Relaxed structures: RuIn2

In RuIn2, every In atom was replaced by Zn or Cd. Each began in the structure of RuIn2, and the atoms and the lattice relaxed within its symmetry.

RuIn2 (P4/mmm), relaxed in LDA (VASP):
{"group": "P4/mmm", "cell": {"a": 4.487, "c": 3.011}, "sites": [["In", "2e", 0, 0.5, 0.5], ["Ru", "1a", 0, 0, 0]]}

RuIn2 (P4/mmm), relaxed in vdW-DF3-opt1 (Quantum ESPRESSO):
{"group": "P4/mmm", "cell": {"a": 4.535, "c": 3.04}, "sites": [["In", "2e", 0, 0.5, 0.5], ["Ru", "1a", 0, 0, 0]]}

RuIn2 (P4/mmm), relaxed in rSCAN (VASP):
{"group": "P4/mmm", "cell": {"a": 4.562, "c": 3.045}, "sites": [["In", "2e", 0, 0.5, 0.5], ["Ru", "1a", 0, 0, 0]]}

RuZn2 (P4/mmm), relaxed in PBEsol (our DFT code):
{"group": "P4/mmm", "cell": {"a": 4.353, "c": 2.636}, "sites": [["Ru", "1a", 0, 0, 0], ["Zn", "2e", 0, 0.5, 0.5]]}

RuZn2 (P4/mmm), relaxed in LDA (VASP):
{"group": "P4/mmm", "cell": {"a": 4.313, "c": 2.619}, "sites": [["Ru", "1a", 0, 0, 0], ["Zn", "2e", 0, 0.5, 0.5]]}

RuZn2 (P4/mmm), relaxed in vdW-DF3-opt1 (Quantum ESPRESSO):
{"group": "P4/mmm", "cell": {"a": 4.333, "c": 2.657}, "sites": [["Ru", "1a", 0, 0, 0], ["Zn", "2e", 0, 0.5, 0.5]]}

RuZn2 (P4/mmm), relaxed in rSCAN (VASP):
{"group": "P4/mmm", "cell": {"a": 4.391, "c": 2.64}, "sites": [["Ru", "1a", 0, 0, 0], ["Zn", "2e", 0, 0.5, 0.5]]}

RuZn2 (P4/mmm), relaxed in HSE06 (our DFT code):
{"group": "P4/mmm", "cell": {"a": 4.429, "c": 2.633}, "sites": [["Ru", "1a", 0, 0, 0], ["Zn", "2e", 0, 0.5, 0.5]]}

RuCd2 (P4/mmm), spin-polarized, relaxed in PBEsol (our DFT code):
{"group": "P4/mmm", "cell": {"a": 4.682, "c": 2.821}, "sites": [["Cd", "2e", 0, 0.5, 0.5], ["Ru", "1a", 0, 0, 0]]}

RuCd2 (P4/mmm), spin-polarized, relaxed in LDA (VASP):
{"group": "P4/mmm", "cell": {"a": 4.652, "c": 2.797}, "sites": [["Cd", "2e", 0, 0.5, 0.5], ["Ru", "1a", 0, 0, 0]]}

RuCd2 (P4/mmm), spin-polarized, relaxed in rSCAN (VASP):
{"group": "P4/mmm", "cell": {"a": 4.717, "c": 2.868}, "sites": [["Cd", "2e", 0, 0.5, 0.5], ["Ru", "1a", 0, 0, 0]]}

RuCd2 (P4/mmm), spin-polarized, relaxed in HSE06 (our DFT code):
{"group": "P4/mmm", "cell": {"a": 4.709, "c": 2.888}, "sites": [["Cd", "2e", 0, 0.5, 0.5], ["Ru", "1a", 0, 0, 0]]}

RuCd2 (P4/mmm), held on the lattice of RuIn2, relaxed in r2SCAN (our DFT code):
{"group": "P4/mmm", "cell": {"a": 4.555, "c": 3.045}, "sites": [["Cd", "2e", 0, 0.5, 0.5], ["Ru", "1a", 0, 0, 0]]}

RuCd2 (P4/mmm), held on the lattice of RuIn2, relaxed in PBEsol (our DFT code):
{"group": "P4/mmm", "cell": {"a": 4.529, "c": 3.027}, "sites": [["Cd", "2e", 0, 0.5, 0.5], ["Ru", "1a", 0, 0, 0]]}

RuCd2 (P4/mmm), held on the lattice of RuIn2, relaxed in LDA (VASP):
{"group": "P4/mmm", "cell": {"a": 4.487, "c": 3.011}, "sites": [["Cd", "2e", 0, 0.5, 0.5], ["Ru", "1a", 0, 0, 0]]}

RuCd2 (P4/mmm), held on the lattice of RuIn2, relaxed in rSCAN (VASP):
{"group": "P4/mmm", "cell": {"a": 4.562, "c": 3.046}, "sites": [["Cd", "2e", 0, 0.5, 0.5], ["Ru", "1a", 0, 0, 0]]}

RuCd2 (P4/mmm), held on the lattice of RuIn2, relaxed in HSE06 (our DFT code):
{"group": "P4/mmm", "cell": {"a": 4.543, "c": 3.039}, "sites": [["Cd", "2e", 0, 0.5, 0.5], ["Ru", "1a", 0, 0, 0]]}
